Crystal record: Na3Ag2Cl5 (Immm)

The starting structure is that of NaCl (Fm-3m), with 2/5 of the Na replaced by Ag in one ordered arrangement.

How was it computed?
PBEsol: plane-wave DFT, gave the structure
PBE0+D3(BJ): hybrid DFT, at the PBEsol geometry
PET-OMat-S: machine-learned potential, relaxed for itself
r2SCAN: meta-GGA DFT, relaxed for itself

Computing times, on virtual CPUs of a shared Intel Xeon (Granite Rapids) server
Method | k-points | One run
PBEsol | 7×7×7 | 66 s on 2 CPUs
r2SCAN | 7×7×7 | 71 s on 2 CPUs
PBE0+D3(BJ) | 4×4×4 | 4 min on 2 CPUs
PET-OMat-S | n/a | under 1 s on 1 CPU
One run is the wall time to compute the 10-atom cell from scratch, at fixed geometry with those k-points, plus any analysis of its bands, orbitals and charges, which differs between methods.

Where are the atoms?
The crystal is orthorhombic (Immm). Its primitive cell in extended XYZ format, in Å:
10
Lattice="3.933 0 0 0 5.5242 0 1.9665 -2.7621 9.7135" pbc="T T T"
Na 3.933 0 3.879
Na 1.967 2.762 5.835
Na 0 0 0
Cl 3.933 2.762 7.768
Cl 0 2.762 0
Cl 1.967 0 1.945
Cl 3.933 2.762 3.82
Cl 1.967 0 5.893
Ag 3.933 0 7.799
Ag 1.967 2.762 1.915

Na has 6 Cl at 2.76 to 2.82 Å; Ag has 6 Cl at 2.74 to 2.76 Å.

What does the calculation predict?
Property | PBEsol | PBE0+D3(BJ) | PET-OMat-S | r2SCAN
Band gap (eV) | 1.81 | 4.20 | n/a | 2.55
Formation energy (eV/atom) | −1.280 | n/a | −1.404 | −1.514
Volume per atom (Å³) | 21.10 | n/a | 22.59 | 21.70
Bulk modulus (GPa) | 36 | n/a | 30 | 35
Harmonic-mean electron mass (m_e) | 0.348 | n/a | n/a | 0.385
Shear modulus (GPa) | 13 | n/a | 12 | 14
Highest TO phonon at Γ (cm⁻¹) | 215 | n/a | 203 | 221

In PBEsol the gap is indirect; the valence edge is mainly Cl p and Ag d; the conduction edge is mainly Ag s and Cl s.

What is known of its stability?
At 0 K, PBEsol finds no imaginary vibration at the zone centre.